Relaxed structures: B6PN5

One point defect at a time was put into B6PN5: B vacancy (next to 3 N); N interstitial; O interstitial. The perfect cell has 36 atoms. Its lattice was held, and the atoms relaxed.

A neutral B vacancy (next to 3 N) in B6PN5 (P31m), 36-atom cell, spin-polarized, relaxed in PBEsol:
35
Lattice="-3.9955 -2.3068 4.4107 -3.9955 2.3068 -4.4107 0 -4.6136 -4.4107" pbc="T T T"
B -2.69 -3.213 -6.667
B -5.069 -3.017 -6.716
B -3.978 -3.857 -4.43
B -1.296 -3.811 -4.401
B -5.361 -1.608 -4.437
B -3.952 0.833 -4.437
B -2.689 -1.523 -4.254
B -6.644 -3.853 -4.182
N -2.656 -3.142 -3.862
N -4.057 -0.734 -3.876
N -5.256 -3.069 -3.832
B -4.206 -5.261 -2.262
B -2.673 -3.331 -2.261
B -5.222 -2.984 -2.257
B -6.581 -1.022 -2.305
B -4.111 -0.702 -2.276
B -1.116 -0.633 -2.261
N -4.068 -3.83 -1.678
P -6.877 -3.719 -1.716
N -5.29 -1.524 -1.672
N -3.989 0.729 -1.672
N -1.585 -4.163 -1.571
P -2.572 -1.591 -1.646
B -4.007 -3.892 0.009
B -5.308 -1.547 -0.019
B -2.645 -1.548 0.202
N -3.998 -5.381 0.472
N -5.266 -3.049 0.549
N -2.656 -3.161 0.57
N -6.63 -0.834 0.578
N -4.036 -0.746 0.552
N -1.255 -0.733 0.57
N -5.377 -1.483 2.733
N -3.847 -3.466 2.84
P -2.706 -1.514 2.813

A neutral N interstitial in B6PN5 (P31m), 36-atom cell, spin-polarized, relaxed in PBEsol:
37
Lattice="-3.9955 -2.3068 4.4107 -3.9955 2.3068 -4.4107 0 -4.6136 -4.4107" pbc="T T T"
B -2.663 -3.261 -6.671
B -5.187 -2.963 -6.693
B -4.194 -0.681 -6.66
N -4.003 -3.746 -5.985
B -5.37 -1.746 -4.565
B -4.008 -3.89 -4.419
B -1.344 -3.869 -4.45
B -4.044 0.941 -4.406
B -6.672 -3.878 -4.229
B -2.555 -1.794 -4.244
N -3.976 -1.384 -4.157
N -2.631 -3.269 -3.874
N -5.331 -3.148 -3.864
N -4.125 -0.238 -3.556
B -4.186 -5.306 -2.278
B -2.694 -3.298 -2.296
B -5.148 -2.955 -2.273
B -6.659 -0.993 -2.278
B -1.173 -0.687 -2.272
B -4.162 -0.515 -2.14
N -4.014 -3.861 -1.695
N -1.393 -3.867 -1.726
P -6.64 -3.834 -1.669
N -5.329 -1.524 -1.659
P -2.686 -1.545 -1.68
B -3.989 -3.868 -0.036
B -5.357 -1.564 -0.036
B -2.653 -1.576 0.169
N -2.636 -3.195 0.527
N -5.282 -3.092 0.546
N -4.064 -0.789 0.541
N -1.303 -0.661 0.53
N -4.06 -5.359 0.551
N -6.66 -0.785 0.553
N -5.343 -1.551 2.72
P -2.682 -1.56 2.735
N -4.013 -3.849 2.753

A neutral O interstitial in B6PN5 (P31m), 36-atom cell, relaxed in PBEsol:
37
Lattice="-3.9955 -2.3068 4.4107 -3.9955 2.3068 -4.4107 0 -4.6136 -4.4107" pbc="T T T"
B -2.689 -3.293 -6.626
B -5.171 -2.986 -6.634
B -4.197 -0.682 -6.626
P -2.692 -1.554 -5.926
B -4.023 -3.842 -4.386
B -1.341 -3.849 -4.405
B -5.339 -1.563 -4.386
B -4.004 0.763 -4.405
B -6.691 -3.863 -4.168
B -2.815 -1.625 -4.032
N -2.729 -3.197 -3.795
N -5.31 -3.066 -3.805
N -4.133 -0.765 -3.795
O -2.111 -1.219 -2.746
B -4.205 -5.304 -2.242
B -2.747 -3.395 -2.206
B -5.213 -3.01 -2.21
B -6.696 -0.99 -2.242
B -4.313 -0.682 -2.206
N -4.054 -3.932 -1.645
N -1.369 -3.861 -1.633
N -5.432 -1.545 -1.645
N -4.028 0.745 -1.633
P -2.972 -1.716 -1.506
B -3.918 -3.822 -0.049
B -5.269 -1.482 -0.049
B -2.605 -1.504 0.271
N -4.788 -2.765 0.415
N -4.074 -5.355 0.602
N -2.578 -3.179 0.58
N -6.675 -0.851 0.602
N -1.267 -0.732 0.581
N -4.042 -0.644 0.58
B -4.932 -2.848 1.949
N -4.034 -3.851 2.758
N -5.352 -1.568 2.758
P -2.692 -1.554 2.794
